Relaxed structures: MgZnTe2

In MgZnTe2, every Mg atom was replaced by Be or Cd. Each began in the structure of MgZnTe2, and the atoms and the lattice relaxed within its symmetry.

MgZnTe2 (P3m1), relaxed in optPBE-vdW (VASP):
{"group": "P3m1", "cell": {"a": 4.485, "c": 7.407}, "sites": [["Mg", "1a", 0, 0, 0.9996], ["Te", "1a", 0, 0, 0.3814], ["Te", "1b", "1/3", "2/3", 0.8639], ["Zn", "1b", "1/3", "2/3", 0.4997]]}

BeZnTe2 (P3m1), relaxed in optPBE-vdW (VASP):
{"group": "P3m1", "cell": {"a": 4.191, "c": 6.952}, "sites": [["Be", "1a", 0, 0, 0.9986], ["Te", "1a", 0, 0, 0.3541], ["Te", "1b", "1/3", "2/3", 0.8879], ["Zn", "1b", "1/3", "2/3", 0.5039]]}

CdZnTe2 (P3m1), relaxed in optPBE-vdW (VASP):
{"group": "P3m1", "cell": {"a": 4.524, "c": 7.503}, "sites": [["Cd", "1a", 0, 0, 0.0041], ["Te", "1a", 0, 0, 0.3861], ["Te", "1b", "1/3", "2/3", 0.8566], ["Zn", "1b", "1/3", "2/3", 0.4977]]}

CdZnTe2 (P3m1), held on the lattice of MgZnTe2, relaxed in r2SCAN (VASP):
{"group": "P3m1", "cell": {"a": 4.431, "c": 7.324}, "sites": [["Cd", "1a", 0, 0, 0.0046], ["Te", "1a", 0, 0, 0.3872], ["Te", "1b", "1/3", "2/3", 0.8559], ["Zn", "1b", "1/3", "2/3", 0.4969]]}

CdZnTe2 (P3m1), held on the lattice of MgZnTe2, relaxed in PBEsol (Quantum ESPRESSO):
{"group": "P3m1", "cell": {"a": 4.398, "c": 7.297}, "sites": [["Cd", "1a", 0, 0, 0.0053], ["Te", "1a", 0, 0, 0.3869], ["Te", "1b", "1/3", "2/3", 0.8558], ["Zn", "1b", "1/3", "2/3", 0.4964]]}

CdZnTe2 (P3m1), held on the lattice of MgZnTe2, relaxed in optPBE-vdW (VASP):
{"group": "P3m1", "cell": {"a": 4.485, "c": 7.407}, "sites": [["Cd", "1a", 0, 0, 0.0045], ["Te", "1a", 0, 0, 0.3869], ["Te", "1b", "1/3", "2/3", 0.8565], ["Zn", "1b", "1/3", "2/3", 0.4966]]}
